Relaxed structures: InGa2AlSb4

In InGa2AlSb4, every Al atom was replaced by B, Ti or Au. Each began in the structure of InGa2AlSb4, and the atoms and the lattice relaxed within its symmetry.

InGa2AuSb4 (Pmm2), relaxed in r2SCAN:
{"group": "Pmm2", "cell": {"a": 4.352, "b": 4.357, "c": 12.796}, "sites": [["Au", "1a", 0, 0, 0.0093], ["Ga", "1a", 0, 0, 0.4912], ["Ga", "1d", 0.5, 0.5, 0.2517], ["In", "1d", 0.5, 0.5, 0.7478], ["Sb", "1b", 0, 0.5, 0.3716], ["Sb", "1b", 0, 0.5, 0.8864], ["Sb", "1c", 0.5, 0, 0.1323], ["Sb", "1c", 0.5, 0, 0.6098]]}

InGa2TiSb4 (Pmm2), held on the lattice of InGa2AlSb4, spin-polarized, relaxed in PBEsol:
{"group": "Pmm2", "cell": {"a": 4.401, "b": 4.405, "c": 12.436}, "sites": [["Ga", "1a", 0, 0, 0.4916], ["Ga", "1d", 0.5, 0.5, 0.2534], ["In", "1d", 0.5, 0.5, 0.7466], ["Sb", "1b", 0, 0.5, 0.373], ["Sb", "1b", 0, 0.5, 0.8859], ["Sb", "1c", 0.5, 0, 0.132], ["Sb", "1c", 0.5, 0, 0.61], ["Ti", "1a", 0, 0, 0.0075]]}
